Crystal record: MnAu2In (Pmmm)

This crystal was derived from MnAu2Ga (P4/mmm) by replacing Ga by In.

We optimised the atoms and lattice with plane-wave PBEsol in our DFT code, keeping the symmetry. We then ran the hybrid HSE06 (our DFT code) on the result. For comparison we relaxed it with the machine-learned potential MACE-MPA-0 and r2SCAN (VASP).

Computing times, on virtual CPUs of a shared AMD EPYC server
Method | k-points | One run
PBEsol (our DFT code) | 10×8×4 | 93 s on 1 CPU
TM (VASP) | 10×8×4 | not given
r2SCAN (VASP) | 10×8×4 | not given
HSE06 (our DFT code) | 8×7×3 | 52 s on 8 CPUs
HISS (our DFT code) | 8×7×3 | 56 s on 8 CPUs
MACE-MPA-0 | n/a | under 1 s on 1 CPU
PBEsol+DMFT (w2dynamics) | 12×10×10 | not given
One run is the wall time to compute the 8-atom cell from scratch, at fixed geometry with those k-points, plus any analysis of its bands, orbitals and charges, which differs between methods. DMFT's k-points and times are for primitive cells, which can have fewer atoms, and one run covers its bands and all the iterations of its loop.

The relaxed crystal lies within 0.1 Å of the higher symmetry P4/mmm. In a test of crystals so near a higher symmetry, about one in twenty had stopped over 1 meV per atom short of its minimum. The formation energy's elemental references include antiferromagnetic fcc Mn. HSE06 tends to make a metal's bands too wide and its moments too large, so a GGA is often nearer to measurement. The density of states is a broadened average over interpolated bands, and can be 20% or more from the value at the Fermi level itself. Bulk MnAu2In was computed with one antiparallel order, which can lower its symmetry. At its relaxed geometry under PBEsol, the parallel order ends about 60 meV per magnetic atom higher, and no other order was tried.

Property | PBEsol | HSE06 | MACE-MPA-0 | r2SCAN
Formation energy (eV/atom) | −0.038 | n/a | −0.069 | −0.239
Volume per atom (Å³) | 17.33 | n/a | 18.49 | 18.16
Bulk modulus (GPa) | n/a | n/a | 94 | n/a
Density of states within 0.4 eV of E_F (states/eV per atom) | 0.51 | 0.29 | n/a | 0.37

It has no band gap in PBEsol. It has none in HSE06 or HISS either. Dynamical mean-field theory (PBEsol+DMFT in w2dynamics; U = 6 eV and J = 0.76 eV on Mn d) describes the paramagnet at 600 K. Such results depend on U and J. The paramagnet is a metal whose carriers scatter strongly off the large moments of Mn, so no mass enhancement is given. It has unscreened d moments of up to 3.7 μB.

At 0 K, PBEsol finds almost no stiffness against one strain.

Orthorhombic, Pmmm (No. 47), with a = 3.684 Å, b = 4.303 Å, c = 4.374 Å
Mn 1a (0, 0, 0)
In 1g (0, 1/2, 1/2)
Au 1f (1/2, 1/2, 0), 1d (1/2, 0, 1/2)